Relaxed structures from a DFT study of O on S's site in CdS (P63mc)

They can include metastable forms and reference structures, such as a clean host or a free molecule. Learned potentials proposed many of the starting structures, and made any amorphous part.

A periodic cell (Cd24OS23), relaxed in r2SCAN+rVV10:
48
Lattice="8.2872 0 -6.7361 -4.1436 7.1769 -6.7361 4.1436 7.1769 6.7361" pbc="T T T"
Cd 6.003 8.503 -10.212
S 2.099 8.387 -7.651
S 4.126 4.771 -7.587
S 6.165 8.385 -7.647
Cd 2.067 6.001 -6.765
Cd 6.196 5.995 -6.777
Cd 8.248 9.548 -6.762
Cd 4.13 9.555 -6.688
Cd 8.283 2.385 -6.474
S 4.217 2.393 -4.182
O 8.293 2.394 -4.211
S 6.262 5.917 -4.229
S -2.094 6.043 -4.181
S 2.046 5.994 -4.213
S 8.302 9.539 -4.21
S -0.074 9.573 -4.23
S 4.149 9.572 -4.162
S 6.261 13.228 -4.231
Cd 6.444 1.324 -3.481
Cd 8.293 4.529 -3.476
Cd 4.138 4.806 -3.398
Cd 6.237 8.32 -3.377
Cd 2.022 8.392 -3.376
Cd 8.287 11.944 -3.398
Cd 4.193 12.005 -3.378
Cd 2.108 1.224 -3.33
Cd -0.025 4.795 -3.329
Cd 10.379 8.341 -3.327
S 8.284 4.729 -0.91
S 4.136 4.789 -0.851
S 2.029 1.214 -0.77
S -0.011 4.732 -0.768
S 2.054 8.363 -0.833
S 6.212 8.36 -0.835
S 10.393 8.385 -0.767
S 0.003 11.947 -0.85
S 4.137 11.96 -0.836
Cd 4.164 2.382 -0.042
Cd 10.337 5.95 -0.042
Cd 2.064 5.973 0.013
Cd 6.234 5.954 -0.031
Cd 4.133 9.56 0.001
Cd 8.279 9.559 0.009
Cd 2.066 13.15 0.009
S 6.245 6.006 2.523
S 2.04 5.927 2.557
S 4.152 9.571 2.551
Cd 4.173 4.79 3.339

A periodic cell (Cd24OS23, charge +2), relaxed in r2SCAN+rVV10:
48
Lattice="8.2872 0 -6.7361 -4.1436 7.1769 -6.7361 4.1436 7.1769 6.7361" pbc="T T T"
Cd 4.078 4.822 -10.103
Cd 1.611 8.099 -9.958
S 6.193 8.472 -7.706
S 4.108 4.77 -7.584
S 2.148 8.337 -7.582
Cd 6.12 6.095 -6.849
Cd 4.118 2.411 -6.706
Cd 2.036 5.937 -6.734
Cd 0.084 9.54 -6.736
Cd 4.173 9.6 -6.744
O 9.45 3.08 -4.647
S 6.08 6.109 -4.295
S 4.076 2.418 -4.183
S 2.087 5.941 -4.212
S -2.208 6.113 -4.224
S 0.278 9.425 -4.231
S 4.137 9.596 -4.222
S 8.296 9.562 -4.184
S 6.128 13.086 -4.247
Cd -0.08 4.928 -3.486
Cd -1.917 8.51 -3.496
Cd 4.002 11.952 -3.369
Cd 1.983 1.251 -3.299
Cd 4.137 4.792 -3.328
Cd 6.178 8.473 -3.316
Cd 0.03 11.74 -3.339
Cd 2.252 8.244 -3.227
Cd 8.044 5.271 -3.142
Cd 10.382 9.019 -2.982
S -0.163 4.806 -0.944
S 2.127 1.189 -0.785
S 4.166 4.75 -0.818
S 6.211 8.387 -0.803
S -0.042 11.921 -0.836
S 4.095 11.949 -0.836
S 8.206 4.854 -0.744
S 2.07 8.238 -0.696
S 10.476 8.457 -0.576
Cd 1.988 5.791 -0.108
Cd 10.358 5.975 -0.041
Cd 0.004 9.521 -0.008
Cd 4.108 9.559 -0.016
Cd 2.021 13.13 -0.018
Cd 0.198 2.54 0.051
Cd 6.119 6.042 0.109
S 1.757 4.624 2.282
S 4.125 9.65 2.527
S 6.063 6.033 2.619

A periodic cell (Cd24OS23, charge -1, atomic moments summing to 0.5 μB), relaxed in r2SCAN+rVV10:
48
Lattice="8.2872 0 -6.7361 -4.1436 7.1769 -6.7361 4.1436 7.1769 6.7361" pbc="T T T"
Cd 5.986 8.514 -10.217
S 4.124 4.765 -7.586
S 2.092 8.384 -7.64
S 6.167 8.379 -7.641
Cd 2.067 6.003 -6.761
Cd 6.196 5.992 -6.773
Cd 8.241 9.544 -6.761
Cd -2.082 5.98 -6.718
Cd 4.13 9.556 -6.694
Cd 8.278 2.38 -6.456
S 4.219 2.39 -4.183
O 8.3 2.399 -4.214
S 6.263 5.935 -4.226
S -2.08 6.037 -4.179
S 2.056 5.99 -4.211
S -0.064 9.569 -4.224
S 4.147 9.58 -4.163
S 8.302 9.55 -4.211
S 6.256 13.231 -4.223
Cd 6.47 1.34 -3.478
Cd 8.292 4.513 -3.482
Cd 4.151 4.804 -3.401
Cd 6.235 8.33 -3.381
Cd 2.024 8.393 -3.381
Cd 4.196 12.008 -3.379
Cd 8.289 11.957 -3.4
Cd 2.113 1.224 -3.335
Cd -0.019 4.789 -3.33
Cd 10.377 8.342 -3.333
S 8.283 4.735 -0.902
S 4.131 4.787 -0.85
S 2.028 1.213 -0.785
S -0.016 4.727 -0.779
S 2.051 8.36 -0.835
S 6.21 8.359 -0.836
S 10.39 8.38 -0.782
S 0.001 11.947 -0.847
S 4.135 11.959 -0.835
Cd 4.157 2.377 -0.037
Cd 6.234 5.949 -0.03
Cd 2.052 5.965 0.016
Cd 10.333 5.952 -0.034
Cd 4.13 9.557 -0.001
Cd 8.285 9.553 0.015
S 6.241 6.002 2.522
S 4.156 9.565 2.541
S 2.044 5.933 2.554
Cd 4.168 4.788 3.339

A periodic cell (Cd24OS23, charge +1, atomic moments summing to 0.5 μB), relaxed in r2SCAN+rVV10:
48
Lattice="8.2872 0 -6.7361 -4.1436 7.1769 -6.7361 4.1436 7.1769 6.7361" pbc="T T T"
Cd 4.159 4.808 -10.049
Cd 1.563 8.112 -9.93
S 6.177 8.469 -7.711
S 2.124 8.35 -7.553
S 4.129 4.795 -7.532
Cd 6.149 6.11 -6.77
Cd 4.165 9.663 -6.8
Cd 2.037 5.942 -6.707
Cd 8.266 9.544 -6.736
Cd 0.059 9.569 -6.697
Cd 6.211 13.19 -6.671
O 9.488 3.013 -4.723
S 4.08 9.598 -4.259
S 4.052 2.421 -4.216
S 2.06 5.857 -4.18
S -2.18 6.118 -4.244
S 6.162 6.115 -4.23
S 0.287 9.459 -4.195
S 8.287 9.602 -4.19
S 6.158 13.075 -4.148
Cd -0.136 4.808 -3.463
Cd -1.917 8.512 -3.505
Cd 6.149 8.524 -3.365
Cd 3.994 11.938 -3.354
Cd 1.93 1.281 -3.346
Cd 4.203 4.796 -3.335
Cd -0.026 11.814 -3.348
Cd 2.227 8.187 -3.247
Cd 10.239 8.259 -3.209
Cd 8.381 5.825 -3.107
S -0.14 4.847 -0.928
S 2.136 1.203 -0.823
S 4.165 4.771 -0.817
S 8.236 4.912 -0.774
S 6.203 8.422 -0.824
S -0.066 11.947 -0.832
S 4.095 11.942 -0.814
S 2.062 8.267 -0.713
S 10.493 8.442 -0.639
Cd 0.17 2.544 -0.002
Cd 2.002 5.838 -0.045
Cd 8.313 9.568 -0.026
Cd 2.01 13.148 -0.042
Cd 6.145 6.058 0.082
Cd 4.11 9.555 0.054
S 1.746 4.573 2.258
S 6.073 6.039 2.607
S 3.954 9.533 2.585

A periodic cell (Cd48OS47), relaxed in r2SCAN+rVV10:
96
Lattice="0 0 13.4722 12.4308 7.1769 0 0 14.3539 0" pbc="T T T"
Cd 2.074 5.967 0.014
Cd 4.145 9.566 0.006
Cd 8.297 9.574 0.013
Cd 2.067 13.157 0.014
Cd 0.002 2.389 0.28
O 0.004 2.392 2.529
S 4.054 2.395 2.538
S 2.03 5.902 2.548
S 6.237 5.987 2.535
S 10.417 6.062 2.537
S 0.007 9.558 2.535
S 8.388 9.57 2.546
S 10.416 13.076 2.539
S 2.036 13.24 2.547
S 6.214 13.167 2.535
S 8.294 16.747 2.545
S 4.151 9.57 2.554
Cd 1.845 1.335 3.27
Cd 0.007 4.511 3.27
Cd 8.345 4.82 3.345
Cd 10.602 8.507 3.268
Cd 10.371 15.493 3.347
Cd 6.168 15.576 3.346
Cd 4.158 4.789 3.364
Cd 2.071 8.322 3.358
Cd 6.273 8.393 3.356
Cd 0.008 11.956 3.364
Cd 4.113 11.995 3.358
Cd 8.292 11.97 3.363
S 2.026 1.222 5.823
S -0.001 4.724 5.823
S 10.405 8.393 5.821
S 4.146 4.778 5.904
S 2.075 8.351 5.902
S 6.23 8.378 5.899
S -0.001 11.956 5.905
S 4.132 11.964 5.901
S 8.291 11.962 5.904
S 10.36 15.525 5.889
S 6.196 15.558 5.889
S 8.306 19.144 5.888
Cd 4.102 2.375 6.713
Cd 2.041 5.945 6.708
Cd 6.224 5.977 6.716
Cd 10.369 6.017 6.711
Cd -0.001 9.557 6.717
Cd 4.146 9.565 6.725
Cd 8.328 9.555 6.707
Cd 10.394 13.126 6.712
Cd 2.064 13.194 6.707
Cd 6.214 13.161 6.717
Cd 8.287 16.742 6.702
Cd 12.427 9.561 6.787
S 8.289 16.742 9.247
S 0 2.387 9.301
S 2.043 5.962 9.259
S 6.215 5.978 9.26
S 10.362 6.007 9.263
S 8.316 9.549 9.257
S 0.004 9.566 9.261
S 4.145 9.565 9.27
S 10.387 13.138 9.263
S 2.075 13.185 9.258
S 6.218 13.153 9.26
S 4.116 16.729 9.264
Cd 4.134 4.78 10.08
Cd 2.072 8.359 10.096
Cd 6.226 8.374 10.095
Cd 0.005 11.967 10.081
Cd 4.138 11.963 10.095
Cd 8.295 11.951 10.081
Cd 10.359 15.54 10.084
Cd 6.211 15.551 10.084
Cd 8.294 19.137 10.084
Cd 2.056 1.199 10.169
Cd 0.002 4.762 10.17
Cd 10.373 8.379 10.17
S 4.148 4.791 12.621
S 2.077 8.356 12.64
S 6.226 8.38 12.64
S 0.009 11.949 12.623
S 4.135 11.961 12.64
S 8.28 11.959 12.622
S 10.358 15.538 12.63
S 6.209 15.554 12.63
S 8.297 19.138 12.63
S 2.023 1.22 12.721
S 0.003 4.724 12.721
S 10.41 8.399 12.721
Cd 4.141 2.402 13.467
Cd 6.221 5.982 13.467
Cd 0.004 9.557 13.467
Cd 10.353 13.146 13.469
Cd 6.212 13.159 13.467
Cd 8.288 16.743 13.471
Cd 10.374 20.327 13.466

A periodic cell (Cd24OS23), relaxed in HSE06:
48
Lattice="8.2872 0 -6.7361 -4.1436 7.1769 -6.7361 4.1436 7.1769 6.7361" pbc="T T T"
Cd 6.003 8.503 -10.212
S 2.099 8.387 -7.651
S 4.126 4.771 -7.587
S 6.165 8.385 -7.647
Cd 2.067 6.001 -6.765
Cd 6.196 5.995 -6.777
Cd 8.248 9.548 -6.762
Cd 4.13 9.555 -6.688
Cd 8.283 2.385 -6.474
S 4.217 2.393 -4.182
O 8.293 2.394 -4.211
S 6.262 5.917 -4.229
S -2.094 6.043 -4.181
S 2.046 5.994 -4.213
S 8.302 9.539 -4.21
S -0.074 9.573 -4.23
S 4.149 9.572 -4.162
S 6.261 13.228 -4.231
Cd 6.444 1.324 -3.481
Cd 8.293 4.529 -3.476
Cd 4.138 4.806 -3.398
Cd 6.237 8.32 -3.377
Cd 2.022 8.392 -3.376
Cd 8.287 11.944 -3.398
Cd 4.193 12.005 -3.378
Cd 2.108 1.224 -3.33
Cd -0.025 4.795 -3.329
Cd 10.379 8.341 -3.327
S 8.284 4.729 -0.91
S 4.136 4.789 -0.851
S 2.029 1.214 -0.77
S -0.011 4.732 -0.768
S 2.054 8.363 -0.833
S 6.212 8.36 -0.835
S 10.393 8.385 -0.767
S 0.003 11.947 -0.85
S 4.137 11.96 -0.836
Cd 4.164 2.382 -0.042
Cd 10.337 5.95 -0.042
Cd 2.064 5.973 0.013
Cd 6.234 5.954 -0.031
Cd 4.133 9.56 0.001
Cd 8.279 9.559 0.009
Cd 2.066 13.15 0.009
S 6.245 6.006 2.523
S 2.04 5.927 2.557
S 4.152 9.571 2.551
Cd 4.173 4.79 3.339

A periodic cell (Cd24OS23, charge +2), relaxed in HSE06:
48
Lattice="8.2872 0 -6.7361 -4.1436 7.1769 -6.7361 4.1436 7.1769 6.7361" pbc="T T T"
Cd 4.081 4.825 -10.106
Cd 1.605 8.091 -9.955
S 6.195 8.465 -7.695
S 4.108 4.77 -7.588
S 2.141 8.334 -7.588
Cd 6.126 6.083 -6.849
Cd 4.119 2.415 -6.701
Cd 2.04 5.938 -6.733
Cd 0.086 9.538 -6.737
Cd 4.167 9.597 -6.743
O 9.447 3.075 -4.653
S 6.081 6.103 -4.286
S 4.081 2.411 -4.178
S 2.081 5.943 -4.212
S -2.199 6.112 -4.23
S 0.262 9.434 -4.235
S 4.134 9.594 -4.216
S 8.3 9.565 -4.178
S 6.126 13.086 -4.237
Cd -0.079 4.929 -3.478
Cd -1.917 8.51 -3.493
Cd 4.002 11.95 -3.361
Cd 1.985 1.252 -3.298
Cd 4.128 4.788 -3.33
Cd 6.179 8.474 -3.318
Cd 0.031 11.739 -3.34
Cd 2.231 8.249 -3.241
Cd 8.033 5.25 -3.141
Cd 10.388 9.024 -2.991
S -0.149 4.81 -0.94
S 2.129 1.197 -0.789
S 4.16 4.746 -0.82
S 6.213 8.39 -0.803
S -0.04 11.922 -0.835
S 4.095 11.951 -0.828
S 8.208 4.862 -0.743
S 2.078 8.241 -0.709
S 10.474 8.462 -0.594
Cd 1.992 5.797 -0.113
Cd 0.202 2.543 0.038
Cd 10.363 5.979 -0.031
Cd 0.011 9.52 -0.008
Cd 4.113 9.562 -0.008
Cd 2.022 13.141 -0.024
Cd 6.111 6.042 0.109
S 1.75 4.614 2.276
S 4.13 9.655 2.537
S 6.066 6.03 2.619

A periodic cell (Cd24OS23, charge -1, net moment 1 μB), relaxed in HSE06:
48
Lattice="8.2872 0 -6.7361 -4.1436 7.1769 -6.7361 4.1436 7.1769 6.7361" pbc="T T T"
Cd 5.986 8.514 -10.217
S 4.124 4.765 -7.586
S 2.092 8.384 -7.64
S 6.167 8.379 -7.641
Cd 2.067 6.003 -6.761
Cd 6.196 5.992 -6.773
Cd 8.241 9.544 -6.761
Cd -2.082 5.98 -6.718
Cd 4.13 9.556 -6.694
Cd 8.278 2.38 -6.456
S 4.219 2.39 -4.183
O 8.3 2.399 -4.214
S 6.263 5.935 -4.226
S -2.08 6.037 -4.179
S 2.056 5.99 -4.211
S -0.064 9.569 -4.224
S 4.147 9.58 -4.163
S 8.302 9.55 -4.211
S 6.256 13.231 -4.223
Cd 6.47 1.34 -3.478
Cd 8.292 4.513 -3.482
Cd 4.151 4.804 -3.401
Cd 6.235 8.33 -3.381
Cd 2.024 8.393 -3.381
Cd 4.196 12.008 -3.379
Cd 8.289 11.957 -3.4
Cd 2.113 1.224 -3.335
Cd -0.019 4.789 -3.33
Cd 10.377 8.342 -3.333
S 8.283 4.735 -0.902
S 4.131 4.787 -0.85
S 2.028 1.213 -0.785
S -0.016 4.727 -0.779
S 2.051 8.36 -0.835
S 6.21 8.359 -0.836
S 10.39 8.38 -0.782
S 0.001 11.947 -0.847
S 4.135 11.959 -0.835
Cd 4.157 2.377 -0.037
Cd 6.234 5.949 -0.03
Cd 2.052 5.965 0.016
Cd 10.333 5.952 -0.034
Cd 4.13 9.557 -0.001
Cd 8.285 9.553 0.015
S 6.241 6.002 2.522
S 4.156 9.565 2.541
S 2.044 5.933 2.554
Cd 4.168 4.788 3.339

A periodic cell (Cd24OS23, charge +1, net moment 1 μB), relaxed in HSE06:
48
Lattice="8.2872 0 -6.7361 -4.1436 7.1769 -6.7361 4.1436 7.1769 6.7361" pbc="T T T"
Cd 4.151 4.811 -10.056
Cd 1.563 8.109 -9.929
S 6.18 8.469 -7.701
S 2.117 8.346 -7.56
S 4.127 4.8 -7.54
Cd 4.166 2.402 -6.755
Cd 6.151 6.102 -6.772
Cd 4.158 9.658 -6.797
Cd 2.038 5.943 -6.707
Cd 8.275 9.546 -6.739
Cd 0.061 9.566 -6.703
Cd 6.219 13.189 -6.667
O 9.486 3.005 -4.726
S 4.081 9.599 -4.252
S 4.061 2.415 -4.208
S 2.06 5.869 -4.182
S -2.177 6.112 -4.244
S 6.153 6.122 -4.228
S 0.272 9.46 -4.206
S 8.274 9.605 -4.193
S 6.149 13.082 -4.148
Cd -0.13 4.813 -3.454
Cd -1.917 8.51 -3.503
Cd 6.147 8.525 -3.362
Cd 1.943 1.273 -3.343
Cd 4.196 4.792 -3.335
Cd 2.211 8.198 -3.256
Cd -0.02 11.8 -3.35
Cd 3.995 11.937 -3.348
Cd 10.247 8.31 -3.198
Cd 8.365 5.795 -3.106
S -0.134 4.843 -0.923
S 2.138 1.209 -0.827
S 4.166 4.766 -0.818
S 8.237 4.92 -0.757
S 6.206 8.422 -0.821
S -0.058 11.948 -0.833
S 4.093 11.946 -0.81
S 2.067 8.26 -0.721
S 10.484 8.442 -0.625
Cd 2.005 5.83 -0.059
Cd 0.171 2.54 -0.007
Cd 4.111 9.557 0.047
Cd 2.012 13.158 -0.044
Cd 6.139 6.057 0.083
S 1.744 4.556 2.249
S 6.074 6.03 2.606
S 3.982 9.539 2.58

A periodic cell (Cd24OS23, charge +2), relaxed in DD-RSH-CAM:
48
Lattice="8.2872 0 -6.7361 -4.1436 7.1769 -6.7361 4.1436 7.1769 6.7361" pbc="T T T"
Cd 1.617 8.097 -9.96
S 6.194 8.467 -7.701
S 4.109 4.768 -7.59
S 2.144 8.335 -7.589
Cd 6.126 6.085 -6.852
Cd 4.121 2.415 -6.699
Cd 2.042 5.939 -6.734
Cd 0.088 9.539 -6.734
Cd 4.168 9.598 -6.743
O 9.45 3.078 -4.655
S 6.081 6.105 -4.288
S 4.081 2.411 -4.176
S 2.082 5.942 -4.211
S -2.203 6.116 -4.229
S 0.262 9.432 -4.232
S 4.132 9.594 -4.216
S 8.302 9.561 -4.177
S 6.123 13.085 -4.236
Cd -0.08 4.931 -3.48
Cd -1.924 8.519 -3.499
Cd 4 11.95 -3.362
Cd 8.223 12 -3.372
Cd 1.983 1.255 -3.296
Cd 4.129 4.788 -3.331
Cd 6.178 8.475 -3.32
Cd 0.027 11.74 -3.342
Cd 2.231 8.248 -3.239
Cd 8.033 5.24 -3.145
Cd 10.391 9.018 -2.989
S -0.151 4.805 -0.941
S 2.128 1.199 -0.786
S 4.16 4.747 -0.82
S 6.216 8.388 -0.803
S -0.04 11.921 -0.836
S 4.095 11.953 -0.829
S 8.208 4.862 -0.742
S 2.078 8.239 -0.705
S 10.478 8.461 -0.587
Cd 1.99 5.795 -0.111
Cd 0.204 2.544 0.049
Cd 10.363 5.978 -0.028
Cd 0.009 9.52 -0.008
Cd 4.115 9.562 -0.009
Cd 2.021 13.142 -0.024
Cd 6.112 6.041 0.111
S 1.751 4.609 2.273
S 4.128 9.657 2.535
S 6.064 6.033 2.623

A periodic cell (Cd24OS23, charge +1, net moment 1 μB), relaxed in DD-RSH-CAM:
48
Lattice="8.2872 0 -6.7361 -4.1436 7.1769 -6.7361 4.1436 7.1769 6.7361" pbc="T T T"
Cd 4.145 4.808 -10.061
Cd 1.588 8.119 -9.94
S 6.184 8.473 -7.708
S 2.126 8.352 -7.56
S 4.13 4.802 -7.542
Cd 4.166 2.407 -6.755
Cd 6.154 6.106 -6.778
Cd 4.165 9.655 -6.788
Cd 2.04 5.946 -6.708
Cd 8.279 9.547 -6.735
Cd 0.065 9.567 -6.706
Cd 6.221 13.192 -6.677
O 9.477 2.996 -4.724
S 4.065 2.419 -4.208
S 2.062 5.872 -4.183
S -2.185 6.116 -4.244
S 6.153 6.122 -4.231
S 0.264 9.456 -4.204
S 4.08 9.598 -4.245
S 8.287 9.6 -4.187
S 6.148 13.081 -4.155
Cd -0.132 4.824 -3.457
Cd -1.937 8.519 -3.51
Cd 6.152 8.525 -3.364
Cd -0.039 11.801 -3.353
Cd 3.992 11.94 -3.351
Cd 1.945 1.273 -3.345
Cd 4.194 4.796 -3.337
Cd 2.206 8.201 -3.251
Cd 10.269 8.328 -3.193
Cd 8.348 5.75 -3.107
S -0.137 4.838 -0.925
S 2.135 1.212 -0.827
S 4.169 4.771 -0.818
S 8.239 4.913 -0.753
S 6.208 8.422 -0.821
S -0.058 11.947 -0.834
S 4.094 11.946 -0.812
S 2.068 8.257 -0.712
S 10.491 8.451 -0.621
Cd 2.002 5.822 -0.05
Cd 0.173 2.54 0.013
Cd 4.112 9.557 0.044
Cd 2.012 13.16 -0.046
Cd 6.143 6.059 0.086
S 1.723 4.519 2.249
S 6.064 6.029 2.611
S 3.987 9.552 2.578

A periodic cell (Cd24OS23), relaxed in DD-RSH-CAM:
48
Lattice="8.2872 0 -6.7361 -4.1436 7.1769 -6.7361 4.1436 7.1769 6.7361" pbc="T T T"
Cd 5.984 8.514 -10.225
S 2.104 8.39 -7.659
S 6.165 8.386 -7.658
S 4.126 4.771 -7.585
Cd 2.066 6.005 -6.767
Cd 6.198 5.996 -6.782
Cd 8.248 9.546 -6.765
Cd -2.077 5.974 -6.722
Cd 4.134 9.558 -6.687
Cd 8.283 2.385 -6.455
S 4.225 2.388 -4.177
O 8.291 2.394 -4.213
S 6.266 5.91 -4.231
S 2.044 5.992 -4.212
S -2.097 6.05 -4.176
S 8.303 9.538 -4.211
S -0.082 9.571 -4.231
S 4.148 9.572 -4.159
S 6.263 13.235 -4.232
Cd 6.462 1.332 -3.489
Cd 8.29 4.509 -3.488
Cd 4.137 4.805 -3.398
Cd 6.238 8.315 -3.378
Cd 2.016 8.393 -3.376
Cd 8.285 11.944 -3.398
Cd 4.196 12.008 -3.378
Cd 2.107 1.225 -3.326
Cd -0.029 4.796 -3.325
Cd 10.377 8.337 -3.324
S 8.283 4.728 -0.921
S 2.024 1.217 -0.764
S -0.01 4.726 -0.763
S 4.137 4.79 -0.849
S 2.055 8.362 -0.833
S 6.215 8.361 -0.834
S 10.4 8.389 -0.761
S 0.005 11.947 -0.848
S 4.138 11.961 -0.835
Cd 4.165 2.382 -0.047
Cd 2.064 5.972 0.016
Cd 6.237 5.954 -0.032
Cd 10.336 5.95 -0.048
Cd 4.135 9.56 0.003
Cd 8.282 9.559 0.013
S 6.245 6.007 2.524
S 2.034 5.92 2.562
S 4.15 9.571 2.554
Cd 4.173 4.789 3.34

A periodic cell (Cd24OS23, charge -1, net moment 1 μB), relaxed in DD-RSH-CAM:
48
Lattice="8.2872 0 -6.7361 -4.1436 7.1769 -6.7361 4.1436 7.1769 6.7361" pbc="T T T"
Cd 5.966 8.525 -10.225
S 4.124 4.766 -7.585
S 2.092 8.386 -7.644
S 6.167 8.379 -7.646
Cd 2.066 6.005 -6.762
Cd 6.2 5.99 -6.774
Cd 8.242 9.544 -6.763
Cd -2.082 5.984 -6.716
Cd 4.131 9.559 -6.697
Cd 8.278 2.379 -6.433
S 4.222 2.383 -4.179
O 8.299 2.398 -4.215
S 6.267 5.931 -4.224
S -2.079 6.041 -4.175
S 2.057 5.986 -4.21
S -0.069 9.566 -4.222
S 4.147 9.578 -4.163
S 8.304 9.552 -4.211
S 6.255 13.236 -4.222
Cd 6.489 1.351 -3.486
Cd 8.291 4.489 -3.491
Cd 4.153 4.798 -3.401
Cd 6.237 8.329 -3.382
Cd 2.022 8.39 -3.382
Cd 4.194 12.01 -3.38
Cd 8.289 11.961 -3.4
Cd 2.11 1.225 -3.334
Cd -0.021 4.788 -3.329
Cd 10.376 8.34 -3.332
S 8.284 4.738 -0.908
S 4.132 4.788 -0.85
S 2.023 1.216 -0.784
S -0.014 4.72 -0.778
S 2.052 8.359 -0.835
S 6.213 8.36 -0.835
S 10.397 8.383 -0.781
S 0.004 11.948 -0.847
S 4.133 11.96 -0.835
Cd 4.154 2.377 -0.037
Cd 2.051 5.963 0.016
Cd 6.234 5.95 -0.03
Cd 10.335 5.956 -0.035
Cd 4.132 9.558 -0.002
Cd 8.29 9.553 0.017
S 6.238 6.002 2.523
S 4.153 9.565 2.54
S 2.036 5.931 2.557
Cd 4.162 4.786 3.338
